Relaxed structures: Ga4P2AsSb

One point defect at a time was put into Ga4P2AsSb: As-on-P antisite; As-on-Ga antisite (next to 2 P and 2 Sb). The perfect cell has 32 atoms. Its lattice was held, and the atoms relaxed.

A neutral As-on-P antisite in Ga4P2AsSb (P-4m2), 32-atom cell, relaxed in r2SCAN:
32
Lattice="0 8.0222 0 -8.0222 0 0 4.0111 4.0111 11.3619" pbc="T T T"
Ga -6.015 4.011 1.633
Ga -2.007 4.011 1.633
Ga -5.964 8.022 1.59
Ga -2.059 8.022 1.59
P -4.011 4.011 2.947
As 0 8.022 2.942
P 0 4.011 2.95
P -4.011 8.022 2.952
Ga -4.011 2.011 4.268
Ga 0 2.049 4.304
Ga -4.011 6.011 4.268
Ga 0 5.973 4.304
As -6.007 2.016 5.693
As -2.015 2.016 5.693
As -6.007 6.007 5.693
As -2.015 6.007 5.693
Ga -2.016 4.011 7.111
Ga 2.016 4.011 7.111
Ga -2.011 8.022 7.087
Ga 2.011 8.022 7.087
P -4.011 4.011 8.436
P 0 4.011 8.415
P -4.011 8.022 8.416
P 0 8.022 8.389
Ga -4.011 6.02 9.74
Ga 0 6.03 9.714
Ga -4.011 10.025 9.74
Ga 0 10.014 9.714
Sb -1.995 6.029 11.351
Sb 1.995 6.029 11.351
Sb -1.995 10.016 11.351
Sb 1.995 10.016 11.351

A neutral As-on-P antisite in Ga4P2AsSb (P-4m2), 32-atom cell, relaxed in PBEsol:
32
Lattice="0 8.0025 0 -8.0025 0 0 4.0012 4.0012 11.3253" pbc="T T T"
Ga -6 4.001 1.63
Ga -2.002 4.001 1.63
Ga -5.946 8.002 1.584
Ga -2.056 8.002 1.584
P -4.001 4.001 2.937
P 0 4.001 2.939
P -4.001 8.002 2.942
As 0 8.002 2.93
Ga -4.001 2.006 4.252
Ga 0 2.045 4.29
Ga -4.001 5.997 4.252
Ga 0 5.957 4.29
As -5.991 2.011 5.675
As -2.011 2.011 5.675
As -5.991 5.991 5.675
As -2.011 5.991 5.675
Ga -2.012 4.001 7.093
Ga 2.012 4.001 7.093
Ga -2.007 8.002 7.066
Ga 2.007 8.002 7.066
P -4.001 4.001 8.412
P 0 4.001 8.389
P -4.001 8.002 8.39
P 0 8.002 8.36
Ga -4.001 6.006 9.708
Ga 0 6.017 9.678
Ga -4.001 9.999 9.708
Ga 0 9.988 9.678
Sb -1.988 6.016 11.314
Sb 1.988 6.016 11.314
Sb -1.988 9.989 11.314
Sb 1.988 9.989 11.314

A neutral As-on-Ga antisite (next to 2 P and 2 Sb) in Ga4P2AsSb (P-4m2), 32-atom cell, relaxed in r2SCAN:
32
Lattice="0 8.0222 0 -8.0222 0 0 4.0111 4.0111 11.3619" pbc="T T T"
Sb -2.006 2.006 0.008
Sb -2.006 6.016 0.008
Ga -6.017 4.011 1.634
Ga -2.006 4.011 1.628
Ga -2.006 8.022 1.628
As -6.017 8.022 1.701
P -4.004 4.011 2.946
P -0.007 4.011 2.946
P -3.861 8.022 3.036
P -0.15 8.022 3.036
Ga -3.981 2.018 4.285
Ga -0.03 2.018 4.285
Ga -3.981 6.004 4.285
Ga -0.03 6.004 4.285
As -6.017 2.01 5.652
As -2.006 2.032 5.724
As -6.017 6.013 5.652
As -2.006 5.991 5.724
Ga 2.006 8.022 7.047
Ga -2.006 4.011 7.143
Ga 2.006 4.011 7.068
Ga -2.006 8.022 7.089
P -4.031 4.011 8.414
P 0.02 4.011 8.414
P -4.028 8.022 8.382
P 0.017 8.022 8.382
Ga -4.047 6.023 9.703
Ga 0.036 6.023 9.703
Ga -4.047 10.022 9.703
Ga 0.036 10.022 9.703
Sb -2.006 6.044 11.287
Sb -2.006 10 11.287

A neutral As-on-Ga antisite (next to 2 P and 2 Sb) in Ga4P2AsSb (P-4m2), 32-atom cell, relaxed in PBEsol:
32
Lattice="0 8.0025 0 -8.0025 0 0 4.0012 4.0012 11.3253" pbc="T T T"
Sb -2.001 2.004 0.007
Sb -2.001 5.998 0.007
Ga -6.002 4.001 1.63
Ga -2.001 4.001 1.628
Ga -2.001 8.002 1.618
As -6.002 8.002 1.7
P -3.996 4.001 2.937
P -0.005 4.001 2.937
P -3.859 8.002 3.022
P -0.142 8.002 3.022
Ga -3.973 2.014 4.269
Ga -0.028 2.014 4.269
Ga -3.973 5.989 4.269
Ga -0.028 5.989 4.269
As -6.002 2.005 5.635
As -6.002 5.997 5.635
As -2.001 2.025 5.704
As -2.001 5.977 5.704
Ga 2.001 4.001 7.049
Ga 2.001 8.002 7.028
Ga -2.001 4.001 7.123
Ga -2.001 8.002 7.068
P -4.021 4.001 8.389
P 0.02 4.001 8.389
P -4.017 8.002 8.355
P 0.015 8.002 8.355
Ga -4.037 6.009 9.67
Ga 0.036 6.009 9.67
Ga -4.037 9.996 9.67
Ga 0.036 9.996 9.67
Sb -2.001 6.029 11.253
Sb -2.001 9.976 11.253
